Relaxed structures: IrSn2

In IrSn2, every Ir atom was replaced by Ag, Pt or Au. Each began in the structure of IrSn2, and the atoms and the lattice relaxed within its symmetry.

AgSn2 (Fm-3m), held on the lattice of IrSn2, relaxed in PBEsol (VASP):
{"group": "Fm-3m", "cell": {"a": 6.349}, "sites": [["Ag", "4a", 0, 0, 0], ["Sn", "8c", 0.25, 0.25, 0.25]]}
